Relaxed structures: HfRhCoGa

Shear strain was applied to HfRhCoGa between [110] and [001]. The strain is the decrease of the right angle between them, in hundredths of a radian. Only the atoms relaxed in the strained cells.

HfRhCoGa (F-43m), spin-polarized, relaxed in PBEsol (GPAW):
{"group": "F-43m", "cell": {"a": 6.126}, "sites": [["Co", "4d", 0.25, 0.25, 0.75], ["Ga", "4b", 0, 0, 0.5], ["Hf", "4a", 0, 0, 0], ["Rh", "4c", 0.25, 0.25, 0.25]]}

HfRhCoGa (F-43m), +1.2% shear strain between [110] and [001], spin-polarized, relaxed in PBEsol (GPAW):
{"group": "Cm", "cell": {"a": 7.461, "b": 4.332, "c": 4.332, "beta": 124.81}, "sites": [["Co", "2a", 0.25, 0.5, 0.2517], ["Ga", "2a", 0.5, 0, 0.4989], ["Hf", "2a", 0.5, 0.5, 0.0006], ["Rh", "2a", 0.25, 0, 0.7488]]}

HfRhCoGa (F-43m), +2.4% shear strain between [110] and [001], spin-polarized, relaxed in PBEsol (GPAW):
{"group": "Cm", "cell": {"a": 7.418, "b": 4.332, "c": 4.332, "beta": 124.35}, "sites": [["Co", "2a", 0.2501, 0.5, 0.2534], ["Ga", "2a", 0.4999, 0, 0.4978], ["Hf", "2a", 0.5, 0.5, 0.0011], ["Rh", "2a", 0.2499, 0, 0.7476]]}

HfRhCoGa (F-43m), +3.6% shear strain between [110] and [001], spin-polarized, relaxed in PBEsol (GPAW):
{"group": "Cm", "cell": {"a": 7.376, "b": 4.332, "c": 4.333, "beta": 123.88}, "sites": [["Co", "2a", 0.2503, 0.5, 0.2551], ["Ga", "2a", 0.4999, 0, 0.4967], ["Hf", "2a", 0.5, 0.5, 0.0017], ["Rh", "2a", 0.2499, 0, 0.7464]]}
